Relaxed structures: In7GaAs5Sb3

One point defect at a time was put into In7GaAs5Sb3: Ga-on-In antisite (site 1 of 7); Sb vacancy (site 1 of 3); As interstitial. The perfect cell has 48 atoms. Its lattice was held, and the atoms relaxed.

A neutral Ga-on-In antisite (site 1 of 7) in In7GaAs5Sb3 (R3m), 48-atom cell, relaxed in r2SCAN:
48
Lattice="6.6005 -3.8108 0 6.6005 3.8108 0 2.2002 1.2703 28.807" pbc="T T T"
As 8.905 -0.06 0.038
As 4.4 0.12 0.038
As 6.496 3.751 0.038
In 6.6 -1.27 0.827
Ga 4.4 2.54 0.803
In 8.8 2.54 0.827
Sb 4.4 2.54 3.499
Sb 6.601 -1.27 3.653
Sb 8.801 2.54 3.653
In 11.001 1.235 4.709
In 2.231 1.288 4.709
In 6.57 1.288 4.709
As 2.21 1.276 7.348
As 6.592 1.276 7.348
As 11.001 1.26 7.348
In 4.4 -0.005 8.2
In 8.796 0.003 8.2
In 6.605 3.813 8.201
As 4.4 -0.003 10.853
As 8.798 0.002 10.853
As 6.603 3.812 10.854
In 6.6 -1.27 11.715
In 4.4 2.54 11.706
In 8.801 2.54 11.715
Sb 6.601 -1.269 14.562
Sb 4.4 2.54 14.557
Sb 8.802 2.54 14.562
Ga 2.2 1.27 15.428
Ga 6.6 1.272 15.428
Ga 11.002 1.269 15.428
As 2.199 1.27 17.893
As 6.6 1.272 17.893
As 11.002 1.269 17.893
In 4.4 0 18.738
In 8.8 0 18.738
In 6.601 3.811 18.749
As 4.4 0 21.395
As 8.8 0 21.395
As 6.6 3.811 21.411
In 6.6 -1.265 22.251
In 4.395 2.538 22.251
In 8.805 2.538 22.251
Sb 6.601 -1.249 25.093
Sb 4.382 2.53 25.093
Sb 8.819 2.53 25.093
In 2.175 1.256 26.2
In 6.6 1.299 26.2
In 11.026 1.256 26.2

A neutral Ga-on-In antisite (site 1 of 7) in In7GaAs5Sb3 (R3m), 48-atom cell, relaxed in PBEsol (doubtful: it relaxed to a cell whose proportions differ from the given one's by over 8%):
48
Lattice="6.5734 -3.7951 0.0001 6.5736 3.7955 0.0001 2.1916 1.2649 28.6721" pbc="T T T"
As 8.866 -0.059 0.041
As 4.382 0.117 0.041
As 6.472 3.737 0.041
In 6.573 -1.265 0.823
Ga 4.382 2.53 0.799
In 8.764 2.53 0.823
Sb 4.382 2.53 3.481
Sb 6.573 -1.266 3.635
Sb 8.765 2.53 3.635
In 10.956 1.228 4.687
In 2.222 1.282 4.686
In 6.542 1.282 4.686
As 2.201 1.27 7.315
As 6.565 1.27 7.315
As 10.956 1.254 7.315
In 4.382 -0.006 8.16
In 8.76 0.002 8.16
In 6.578 3.798 8.161
As 4.383 -0.003 10.803
As 8.762 0.002 10.803
As 6.577 3.797 10.804
In 6.574 -1.265 11.66
In 4.382 2.53 11.65
In 8.765 2.53 11.66
Sb 6.574 -1.264 14.492
Sb 4.382 2.53 14.486
Sb 8.766 2.53 14.492
Ga 2.191 1.265 15.351
Ga 6.573 1.268 15.351
Ga 10.958 1.264 15.351
As 2.191 1.265 17.81
As 6.573 1.268 17.811
As 10.958 1.264 17.811
In 4.383 0 18.651
In 8.765 0.001 18.651
In 6.574 3.796 18.663
As 4.383 0 21.297
As 8.765 0.001 21.297
As 6.574 3.796 21.314
In 6.573 -1.259 22.149
In 4.377 2.528 22.149
In 8.77 2.528 22.149
Sb 6.574 -1.243 24.975
Sb 4.364 2.519 24.974
Sb 8.785 2.519 24.975
In 2.166 1.25 26.079
In 6.574 1.294 26.079
In 10.982 1.25 26.079

A neutral Sb vacancy (site 1 of 3) in In7GaAs5Sb3 (R3m), 48-atom cell, spin-polarized, relaxed in r2SCAN:
47
Lattice="6.6005 -3.8108 0 6.6005 3.8108 0 2.2002 1.2703 28.807" pbc="T T T"
As 0.031 0.018 0.031
As 4.394 -0.062 0.072
As 8.744 0.024 0.078
In 4.392 2.534 0.459
In 6.592 -1.294 1.047
In 8.779 2.547 1.045
Sb 6.661 -1.444 3.854
Sb 8.681 2.708 3.851
In 9.478 -2.121 4.636
In 10.809 0.903 4.66
In 6.174 1.319 4.651
As 2.243 1.291 7.264
As 6.6 1.262 7.311
As 10.995 1.261 7.319
In 6.613 3.81 8.115
In 4.401 0.023 8.184
In 8.821 -0.021 8.191
As 4.408 -0.012 10.845
As 8.799 0.004 10.85
As 6.621 3.818 10.797
In 6.608 -1.28 11.692
In 4.418 2.544 11.664
In 8.801 2.545 11.692
Sb 6.604 -1.273 14.549
Sb 4.408 2.542 14.533
Sb 8.803 2.541 14.548
Ga 2.206 1.271 15.41
Ga 6.603 1.27 15.413
Ga 11.004 1.268 15.413
As 2.203 1.271 17.885
As 6.601 1.269 17.887
As 11.001 1.269 17.887
In 4.4 -0.001 18.734
In 8.801 -0.002 18.734
In 6.602 3.81 18.731
As 4.395 0 21.403
As 8.798 -0.005 21.403
As 6.599 3.81 21.402
In 6.594 -1.271 22.248
In 8.798 2.535 22.248
In 4.399 2.54 22.253
Sb 6.584 -1.286 25.102
Sb 11.009 -1.264 25.11
Sb 8.781 2.534 25.102
In 6.594 1.246 26.208
In 2.202 1.271 26.175
In 10.976 1.277 26.213

A neutral Sb vacancy (site 1 of 3) in In7GaAs5Sb3 (R3m), 48-atom cell, spin-polarized, relaxed in PBEsol (doubtful: it relaxed to a cell whose proportions differ from the given one's by over 8%):
47
Lattice="6.5734 -3.7951 0.0001 6.5736 3.7955 0.0001 2.1916 1.2649 28.6721" pbc="T T T"
As 4.375 -0.066 0.104
As 0.031 0.018 0.05
As 8.704 0.026 0.104
In 4.372 2.524 0.515
In 6.567 -1.292 1.071
In 8.738 2.538 1.071
Sb 6.667 -1.473 3.865
Sb 8.63 2.714 3.865
In 10.765 0.887 4.603
In 6.147 1.29 4.603
In 2.934 1.693 4.579
As 2.229 1.287 7.189
As 6.57 1.257 7.258
As 10.947 1.266 7.259
In 6.579 3.798 8.048
In 4.374 0.031 8.127
In 8.787 -0.022 8.127
As 6.594 3.807 10.726
As 4.386 -0.008 10.781
As 8.759 0.008 10.781
In 6.578 -1.272 11.623
In 4.398 2.539 11.591
In 8.761 2.538 11.623
Sb 4.388 2.534 14.45
Sb 6.575 -1.266 14.468
Sb 8.765 2.532 14.468
Ga 2.196 1.268 15.325
Ga 6.574 1.267 15.33
Ga 10.958 1.265 15.33
As 2.193 1.266 17.798
As 6.572 1.264 17.801
As 10.955 1.264 17.801
In 4.381 0 18.648
In 8.764 -0.001 18.648
In 6.574 3.795 18.646
As 4.376 0 21.309
As 8.761 -0.006 21.309
As 6.572 3.794 21.309
In 6.565 -1.265 22.155
In 4.381 2.529 22.162
In 8.761 2.523 22.155
Sb 6.555 -1.276 24.996
Sb 4.389 2.534 25.008
Sb 8.747 2.519 24.996
In 6.567 1.246 26.118
In 2.185 1.261 26.075
In 10.936 1.268 26.119

A neutral As interstitial in In7GaAs5Sb3 (R3m), 48-atom cell, spin-polarized, relaxed in r2SCAN:
49
Lattice="6.6005 -3.8108 0 6.6005 3.8108 0 2.2002 1.2703 28.807" pbc="T T T"
In 5.978 -1.13 0.762
In 1.766 -0.804 0.767
In 4.539 2.455 1.015
As 9.018 -0.125 1.812
Sb 6.894 -1.404 3.48
Sb 9.065 2.363 3.485
Sb 4.818 2.303 3.836
In 2.478 1.087 4.747
In 11.302 1.126 4.744
In 7.015 1.033 4.883
As 2.346 1.187 7.383
As 11.148 1.188 7.381
As 6.797 1.159 7.482
In 4.542 -0.089 8.229
In 6.749 3.735 8.228
In 8.984 -0.104 8.288
As 4.503 -0.058 10.871
As 8.918 -0.067 10.917
As 6.703 3.753 10.871
In 6.695 -1.329 11.714
In 4.512 2.477 11.73
In 8.9 2.489 11.714
Sb 6.628 -1.288 14.546
Sb 8.83 2.525 14.545
Sb 4.434 2.521 14.556
Ga 2.222 1.257 15.394
Ga 6.627 1.255 15.398
Ga 11.022 1.258 15.397
As 8.79 -2.535 17.846
As 6.593 1.275 17.85
As 10.989 1.276 17.851
In 4.385 0.011 18.674
In 8.784 0.006 18.676
In 13.185 0.009 18.672
As 8.713 0.041 21.319
As 13.124 0.043 21.316
As 4.32 0.053 21.317
In 6.504 -1.228 22.144
In 10.915 -1.211 22.144
In 8.72 2.586 22.135
Sb 6.457 -1.204 24.975
Sb 10.87 -1.182 24.976
Sb 8.732 2.579 24.957
In 8.663 -2.492 25.986
In 6.488 1.363 25.984
In 10.91 1.321 26.141
As 8.404 -2.278 28.605
As 6.172 1.478 28.602
As 10.08 1.801 28.611

A neutral As interstitial in In7GaAs5Sb3 (R3m), 48-atom cell, spin-polarized, relaxed in PBEsol (doubtful: it relaxed to a cell whose proportions differ from the given one's by over 8%):
49
Lattice="6.5734 -3.7951 0.0001 6.5736 3.7955 0.0001 2.1916 1.2649 28.6721" pbc="T T T"
In 5.906 -1.099 0.765
In 1.712 -0.769 0.769
In 4.494 2.462 0.98
As 8.958 -0.109 1.853
Sb 6.886 -1.408 3.441
Sb 9.043 2.339 3.447
Sb 4.817 2.283 3.782
In 2.488 1.079 4.72
In 11.268 1.107 4.718
In 7.005 1.017 4.865
As 2.339 1.182 7.345
As 11.103 1.18 7.344
As 6.768 1.153 7.453
In 4.523 -0.092 8.189
In 6.724 3.72 8.188
In 8.95 -0.106 8.253
As 4.489 -0.06 10.822
As 6.681 3.735 10.821
As 8.885 -0.069 10.873
In 6.671 -1.327 11.662
In 4.5 2.464 11.678
In 8.868 2.477 11.662
Sb 6.602 -1.284 14.479
Sb 4.419 2.51 14.49
Sb 8.796 2.513 14.478
Ga 6.603 1.248 15.323
Ga 2.216 1.25 15.317
Ga 10.98 1.251 15.324
As 8.756 -2.526 17.766
As 6.568 1.268 17.77
As 10.946 1.27 17.774
In 4.369 0.011 18.587
In 8.75 0.004 18.59
In 13.135 0.007 18.586
As 8.674 0.041 21.225
As 13.073 0.042 21.222
As 4.3 0.057 21.222
In 6.472 -1.224 22.04
In 10.869 -1.2 22.041
In 8.687 2.574 22.038
Sb 8.731 2.549 24.849
Sb 6.435 -1.212 24.858
Sb 10.84 -1.172 24.859
In 8.643 -2.492 25.848
In 6.479 1.351 25.847
In 10.89 1.303 26.066
As 8.333 -2.239 28.449
As 6.104 1.49 28.447
As 10.001 1.817 28.499
